Relaxed structures: CuSbSe2O8

In CuSbSe2O8, every Se atom was replaced by S or Te. Each began in the structure of CuSbSe2O8, and the atoms and the lattice relaxed within its symmetry.

CuSbTe2O8 (Pm), held on the lattice of CuSbSe2O8, relaxed in PBEsol (GPAW) (doubtful):
{"group": "Pm", "cell": {"a": 4.954, "b": 6.772, "c": 5.208, "beta": 98.46}, "sites": [["Cu", "1a", 0.916, 0, 0.9685], ["O", "1a", 0.267, 0, 0.175], ["O", "1a", 0.6858, 0, 0.6404], ["O", "1b", 0.3077, 0.5, 0.9669], ["O", "1b", 0.7555, 0.5, 0.694], ["O", "2c", 0.1566, 0.1964, 0.6909], ["O", "2c", 0.8032, 0.2407, 0.1311], ["Sb", "1b", 0.1305, 0.5, 0.5895], ["Te", "1a", 0.3239, 0, 0.5279], ["Te", "1b", 0.6941, 0.5, 0.0503]]}
